Computed properties of Sr2Mg2SiGe (Pmc21)

Sr2Mg2SiGe was modelled from BaMgSi (Pnma) by replacing 50% of the Si by Ge in an ordered pattern, then replacing Ba by Sr.

r2SCAN: meta-GGA DFT (VASP), gave the structure
HSE06: hybrid DFT (VASP), at the r2SCAN geometry
PBEsol: plane-wave DFT (VASP), relaxed for itself

Computing times, on virtual CPUs of a shared Intel Xeon server
Method | k-points | One run
r2SCAN (VASP) | 3×5×3 | not given
PBEsol (VASP) | 3×5×3 | not given
r2SCAN+D3(BJ) (GPAW) | 3×5×3 | 2.5 min on 6 CPUs
B3LYP (VASP) | 2×3×2 | not given
HSE06 (VASP) | 2×3×2 | not given
One run is the wall time to compute the 12-atom cell from scratch, at fixed geometry with those k-points, plus any analysis of its bands, orbitals and charges, which differs between methods.

Optical values are for the mean permittivity over polarisations, from direct transitions, broadened by 0.1 eV or more, and lack excitons, local fields and phonons. They have a k-mesh of their own (6×8×6), which can leave them a few per cent off. For HSE06 they come from the transitions of r2SCAN, all moved by the difference between the direct gaps, which can jump by a few tenths of an eV where that gap changes its k-point or its bands. The onset of absorption is not the band gap. In tests on known crystals, it was typically 23% too low in PBEsol and 8% too low in r2SCAN, but 9% too high with the hybrid HSE06.

data_Sr2Mg2SiGe
_symmetry_space_group_name_H-M 'Pmc21'
_symmetry_Int_Tables_number 26
_cell_length_a 4.609
_cell_length_b 8.492
_cell_length_c 7.827
_cell_angle_alpha 90
_cell_angle_beta 90
_cell_angle_gamma 90
loop_
_atom_site_label
_atom_site_fract_x
_atom_site_fract_y
_atom_site_fract_z
Mg1 0.5 0.1872 0.8571
Mg2 0 0.3161 0.1421
Ge1 0.5 0.1421 0.2183
Si1 0 0.6418 0.2827
Sr1 0.5 0.434 0.4853
Sr2 0 0.0652 0.5145

At 0 K, the machine-learned potential MACE-MPA-0 finds no imaginary vibration in a supercell of 24 atoms.

Property | Method and value
Band gap (eV) | r2SCAN gives 0.25, HSE06 gives 0.38, PBEsol gives 0.00
Formation energy (eV/atom) | r2SCAN gives −0.545, PBEsol gives −0.495
Volume per atom (Å³) | r2SCAN gives 25.52, PBEsol gives 24.92
Onset of strong absorption (10 per μm), in eV | r2SCAN gives 1.46, HSE06 gives 1.60
Reflectance at 589 nm (%) | r2SCAN gives 50.8, HSE06 gives 50.4, PBEsol gives 57.8

The r2SCAN gap is so narrow that the bands may be crossed or inverted. The hybrid B3LYP in the program VASP disagrees on the band gap, giving 0.89 eV. AK13 in the program VASP disagrees on the band gap, giving 0.73 eV.